Relaxed structures: Ag2Ga

In Ag2Ga, every Ag atom was replaced by Li, Pd, In or Pt. Each began in the structure of Ag2Ga, and the atoms and the lattice relaxed within its symmetry.

Ag2Ga (P-62m), relaxed in r2SCAN (VASP):
{"group": "P-62m", "cell": {"a": 7.771, "c": 2.878}, "sites": [["Ag", "3f", 0, 0.3049, 0], ["Ag", "3g", 0, 0.638, 0.5], ["Ga", "1b", 0, 0, 0.5], ["Ga", "2c", "1/3", "2/3", 0]]}

Ag2Ga (P-62m), relaxed in LDA (VASP):
{"group": "P-62m", "cell": {"a": 7.591, "c": 2.826}, "sites": [["Ag", "3f", 0, 0.3053, 0], ["Ag", "3g", 0, 0.6388, 0.5], ["Ga", "1b", 0, 0, 0.5], ["Ga", "2c", "1/3", "2/3", 0]]}

Ag2Ga (P-62m), relaxed in rSCAN (VASP):
{"group": "P-62m", "cell": {"a": 7.775, "c": 2.87}, "sites": [["Ag", "3f", 0, 0.3054, 0], ["Ag", "3g", 0, 0.6387, 0.5], ["Ga", "1b", 0, 0, 0.5], ["Ga", "2c", "1/3", "2/3", 0]]}

Ag2Ga (P-62m), relaxed in rev-vdW-DF2 (CP2K):
{"group": "P-62m", "cell": {"a": 7.834, "c": 2.899}, "sites": [["Ag", "3f", 0, 0.3068, 0], ["Ag", "3g", 0, 0.6405, 0.5], ["Ga", "1b", 0, 0, 0.5], ["Ga", "2c", "1/3", "2/3", 0]]}

Li2Ga (P-62m), unstable to distortion according to a learned potential, relaxed in r2SCAN (VASP) (doubtful):
{"group": "P-62m", "cell": {"a": 7.826, "c": 2.668}, "sites": [["Ga", "1b", 0, 0, 0.5], ["Ga", "2c", "1/3", "2/3", 0], ["Li", "3f", 0, 0.3118, 0], ["Li", "3g", 0, 0.6455, 0.5]]}

Li2Ga (P-62m), unstable to distortion according to a learned potential, relaxed in LDA (VASP):
{"group": "P-62m", "cell": {"a": 7.647, "c": 2.621}, "sites": [["Ga", "1b", 0, 0, 0.5], ["Ga", "2c", "1/3", "2/3", 0], ["Li", "3f", 0, 0.3106, 0], ["Li", "3g", 0, 0.6444, 0.5]]}

Li2Ga (P-62m), unstable to distortion according to a learned potential, relaxed in rSCAN (VASP):
{"group": "P-62m", "cell": {"a": 7.897, "c": 2.69}, "sites": [["Ga", "1b", 0, 0, 0.5], ["Ga", "2c", "1/3", "2/3", 0], ["Li", "3f", 0, 0.3103, 0], ["Li", "3g", 0, 0.6439, 0.5]]}

Li2Ga (P-62m), unstable to distortion according to a learned potential, relaxed in rev-vdW-DF2 (CP2K):
{"group": "P-62m", "cell": {"a": 7.887, "c": 2.751}, "sites": [["Ga", "1b", 0, 0, 0.5], ["Ga", "2c", "1/3", "2/3", 0], ["Li", "3f", 0, 0.3106, 0], ["Li", "3g", 0, 0.6442, 0.5]]}

Pd2Ga (P-62m), relaxed in r2SCAN (VASP):
{"group": "P-62m", "cell": {"a": 7.097, "c": 3.038}, "sites": [["Ga", "1b", 0, 0, 0.5], ["Ga", "2c", "1/3", "2/3", 0], ["Pd", "3f", 0, 0.2808, 0], ["Pd", "3g", 0, 0.6168, 0.5]]}

Pd2Ga (P-62m), relaxed in LDA (VASP):
{"group": "P-62m", "cell": {"a": 7.085, "c": 2.9}, "sites": [["Ga", "1b", 0, 0, 0.5], ["Ga", "2c", "1/3", "2/3", 0], ["Pd", "3f", 0, 0.2858, 0], ["Pd", "3g", 0, 0.621, 0.5]]}

Pd2Ga (P-62m), relaxed in rSCAN (VASP):
{"group": "P-62m", "cell": {"a": 7.078, "c": 3.052}, "sites": [["Ga", "1b", 0, 0, 0.5], ["Ga", "2c", "1/3", "2/3", 0], ["Pd", "3f", 0, 0.2802, 0], ["Pd", "3g", 0, 0.6164, 0.5]]}

Pd2Ga (P-62m), relaxed in rev-vdW-DF2 (CP2K):
{"group": "P-62m", "cell": {"a": 7.211, "c": 2.99}, "sites": [["Ga", "1b", 0, 0, 0.5], ["Ga", "2c", "1/3", "2/3", 0], ["Pd", "3f", 0, 0.2848, 0], ["Pd", "3g", 0, 0.6201, 0.5]]}

In2Ga (P-62m), relaxed in r2SCAN (VASP) (doubtful):
{"group": "P-62m", "cell": {"a": 8.38, "c": 3.527}, "sites": [["Ga", "1b", 0, 0, 0.5], ["Ga", "2c", "1/3", "2/3", 0], ["In", "3f", 0, 0.2807, 0], ["In", "3g", 0, 0.6123, 0.5]]}

In2Ga (P-62m), relaxed in LDA (VASP):
{"group": "P-62m", "cell": {"a": 8.245, "c": 3.419}, "sites": [["Ga", "1b", 0, 0, 0.5], ["Ga", "2c", "1/3", "2/3", 0], ["In", "3f", 0, 0.2823, 0], ["In", "3g", 0, 0.6142, 0.5]]}

In2Ga (P-62m), relaxed in rSCAN (VASP):
{"group": "P-62m", "cell": {"a": 8.385, "c": 3.521}, "sites": [["Ga", "1b", 0, 0, 0.5], ["Ga", "2c", "1/3", "2/3", 0], ["In", "3f", 0, 0.2804, 0], ["In", "3g", 0, 0.6117, 0.5]]}

In2Ga (P-62m), relaxed in rev-vdW-DF2 (CP2K):
{"group": "P-62m", "cell": {"a": 8.517, "c": 3.572}, "sites": [["Ga", "1b", 0, 0, 0.5], ["Ga", "2c", "1/3", "2/3", 0], ["In", "3f", 0, 0.2804, 0], ["In", "3g", 0, 0.6144, 0.5]]}

Pt2Ga (P-62m), relaxed in LDA (VASP):
{"group": "P-62m", "cell": {"a": 7.285, "c": 2.83}, "sites": [["Ga", "1b", 0, 0, 0.5], ["Ga", "2c", "1/3", "2/3", 0], ["Pt", "3f", 0, 0.2916, 0], ["Pt", "3g", 0, 0.6256, 0.5]]}

Pt2Ga (P-62m), relaxed in rSCAN (VASP):
{"group": "P-62m", "cell": {"a": 7.334, "c": 2.883}, "sites": [["Ga", "1b", 0, 0, 0.5], ["Ga", "2c", "1/3", "2/3", 0], ["Pt", "3f", 0, 0.2891, 0], ["Pt", "3g", 0, 0.6232, 0.5]]}

Pt2Ga (P-62m), relaxed in rev-vdW-DF2 (CP2K):
{"group": "P-62m", "cell": {"a": 7.41, "c": 2.878}, "sites": [["Ga", "1b", 0, 0, 0.5], ["Ga", "2c", "1/3", "2/3", 0], ["Pt", "3f", 0, 0.2919, 0], ["Pt", "3g", 0, 0.6259, 0.5]]}

Pd2Ga (P-62m), held on the lattice of Ag2Ga, relaxed in r2SCAN (VASP):
{"group": "P-62m", "cell": {"a": 7.77, "c": 2.878}, "sites": [["Ga", "1b", 0, 0, 0.5], ["Ga", "2c", "1/3", "2/3", 0], ["Pd", "3f", 0, 0.2802, 0], ["Pd", "3g", 0, 0.6131, 0.5]]}

Pd2Ga (P-62m), held on the lattice of Ag2Ga, relaxed in LDA (VASP):
{"group": "P-62m", "cell": {"a": 7.591, "c": 2.826}, "sites": [["Ga", "1b", 0, 0, 0.5], ["Ga", "2c", "1/3", "2/3", 0], ["Pd", "3f", 0, 0.2856, 0], ["Pd", "3g", 0, 0.6192, 0.5]]}

Pd2Ga (P-62m), held on the lattice of Ag2Ga, relaxed in rSCAN (VASP):
{"group": "P-62m", "cell": {"a": 7.776, "c": 2.869}, "sites": [["Ga", "1b", 0, 0, 0.5], ["Ga", "2c", "1/3", "2/3", 0], ["Pd", "3f", 0, 0.2805, 0], ["Pd", "3g", 0, 0.6137, 0.5]]}

Pd2Ga (P-62m), held on the lattice of Ag2Ga, relaxed in rev-vdW-DF2 (CP2K):
{"group": "P-62m", "cell": {"a": 7.833, "c": 2.901}, "sites": [["Ga", "1b", 0, 0, 0.5], ["Ga", "2c", "1/3", "2/3", 0], ["Pd", "3f", 0, 0.2837, 0], ["Pd", "3g", 0, 0.6171, 0.5]]}
